Crystal record: KAs2 (Fd-3m)

This crystal was derived from KBi2 (Fd-3m) by replacing Bi by As.

Method
We optimised the atoms and lattice with plane-wave r2SCAN in VASP, keeping the symmetry. For comparison we relaxed it with PBEsol (VASP), the machine-learned potential MACE-MPA-0 and LAK (VASP).

Computing times, on virtual CPUs of a shared Intel Xeon server
Method | k-points | One run
r2SCAN (VASP) | 7×7×7 | 1.7 min on 1 CPU
PBEsol (VASP) | 7×7×7 | 24 s on 1 CPU
LAK (VASP) | 7×7×7 | 2.7 min on 1 CPU
MACE-MPA-0 | n/a | under 1 s on 1 CPU
One run is the wall time to compute the 6-atom cell from scratch, at fixed geometry with those k-points, plus any analysis of its bands, orbitals and charges, which differs between methods.

A machine-learned potential finds that this structure, once disturbed, distorts and gains at least 42 meV per atom. r2SCAN: This metal's shear constants change too much with the k-mesh or smearing to give. The density of states is a broadened average over interpolated bands, and can be 20% or more from the value at the Fermi level itself.

Structure
{"space_group": "Fd-3m (No. 227, origin choice 1)", "abc_angstrom": [8.306, 8.306, 8.306], "angles": [90, 90, 90], "sites": [["K", "8b", 0, 0, 0.5], ["As", "16c", 0.125, 0.125, 0.125]]}

Stability
At 0 K, PBEsol finds it unstable, with imaginary vibration at the zone centre (down to 77i cm⁻¹).

Properties
Formation energy (eV/atom): r2SCAN gives −0.186, PBEsol gives −0.166, MACE-MPA-0 gives −0.152, LAK gives −0.070
Volume per atom (Å³): r2SCAN gives 23.87, PBEsol gives 23.29, MACE-MPA-0 gives 24.22, LAK gives 24.55
Bulk modulus (GPa): r2SCAN gives 47, PBEsol gives 48, MACE-MPA-0 gives 52
Density of states at E_F (states/eV per atom): r2SCAN gives 0.75, PBEsol gives 0.78, LAK gives 0.77

It has no band gap in r2SCAN, and the states at the Fermi level are mainly As p. With 9×9×9 k-points in place of 7×7×7, r2SCAN gives a formation energy of −0.214 eV/atom and a density of states at E_F of 0.43 states/eV per atom.